Relaxed structures: BeCu

In BeCu, a fraction x of the Be atoms was replaced by Zn. Every composition used one cell of 6 atoms with 3 of these sites, and the atoms and the lattice relaxed.

BeCu (R-3m), relaxed in PBEsol (VASP):
{"group": "R-3m", "cell": {"a": 3.771, "c": 4.616}, "sites": [["Be", "3a", 0, 0, 0], ["Cu", "3b", 0, 0, 0.5]]}

BeCu (R-3m), relaxed in LDA (ABINIT):
{"group": "R-3m", "cell": {"a": 3.722, "c": 4.555}, "sites": [["Be", "3a", 0, 0, 0], ["Cu", "3b", 0, 0, 0.5]]}

Be2ZnCu3 (P-3m1), relaxed in LDA (ABINIT):
{"group": "P-3m1", "cell": {"a": 3.826, "c": 4.786}, "sites": [["Be", "2d", "1/3", "2/3", 0.3148], ["Cu", "1b", 0, 0, 0.5], ["Cu", "2d", "1/3", "2/3", 0.7894], ["Zn", "1a", 0, 0, 0]]}

ZnCu (R-3m), relaxed in LDA (ABINIT):
{"group": "R-3m", "cell": {"a": 4.054, "c": 4.972}, "sites": [["Cu", "3b", 0, 0, 0.5], ["Zn", "3a", 0, 0, 0]]}
